Monoclinic Sc6CN2 from first principles

The starting structure is a calculated one from the Alexandria database (agm005587900).

Method
We optimised the atoms and lattice with plane-wave r2SCAN in our DFT code, keeping the symmetry. For comparison we relaxed it with the hybrid HSE06 (our DFT code) and PBEsol (our DFT code).

Computing times, on virtual CPUs of a shared AMD EPYC server
Method | k-points | One run
r2SCAN (our DFT code) | 10×5×10 | 1.8 min on 1 CPU
PBEsol (our DFT code) | 10×5×10 | 74 s on 1 CPU
LAK (VASP) | 10×5×10 | not given
HISS (our DFT code) | 10×5×10 | 76 s on 8 CPUs
HSE06 (our DFT code) | 10×5×10 | 78 s on 8 CPUs
One run is the wall time to compute the 9-atom cell from scratch, at fixed geometry with those k-points, plus any analysis of its bands, orbitals and charges, which differs between methods.

The formation energy's elemental references include diamond-cubic C. HSE06 tends to make a metal's bands too wide and its moments too large, so a GGA is often nearer to measurement. The density of states is a broadened average over interpolated bands, and can be 20% or more from the value at the Fermi level itself.

Properties
Property | Method and value
Formation energy (eV/atom) | r2SCAN gives −1.188, HSE06 gives −1.141, PBEsol gives −1.109
Volume per atom (Å³) | r2SCAN gives 16.47, HSE06 gives 16.36, PBEsol gives 16.03
Bulk modulus (GPa) | r2SCAN gives 101, PBEsol gives 100
Density of states at E_F (states/eV per atom) | r2SCAN gives 0.58, HSE06 gives 0.44, PBEsol gives 0.65
Shear modulus (GPa) | r2SCAN gives 61, PBEsol gives 60
Debye temperature from elasticity (K) | r2SCAN gives 544, PBEsol gives 539

It has no band gap in r2SCAN, and the states at the Fermi level are mainly Sc d. It has none in HISS or HSE06 either.

Stability
At 0 K, PBEsol finds no imaginary vibration at the zone centre.

Structure
The crystal is monoclinic (C2/m). Its primitive cell in POSCAR format:
Sc6CN2
1.0
0 3.2568 0
-1.5897 0 6.374
7.1413 -1.6284 -0.0063
C N Sc
1 2 6
Direct
0 0 0
0.3315 0.6634 0.663
0.6685 0.3366 0.337
0.1627 0.0984 0.3254
0.8373 0.9016 0.6746
0.1721 0.571 0.3443
0.8279 0.429 0.6557
0.4947 0.7597 0.9894
0.5053 0.2403 0.0106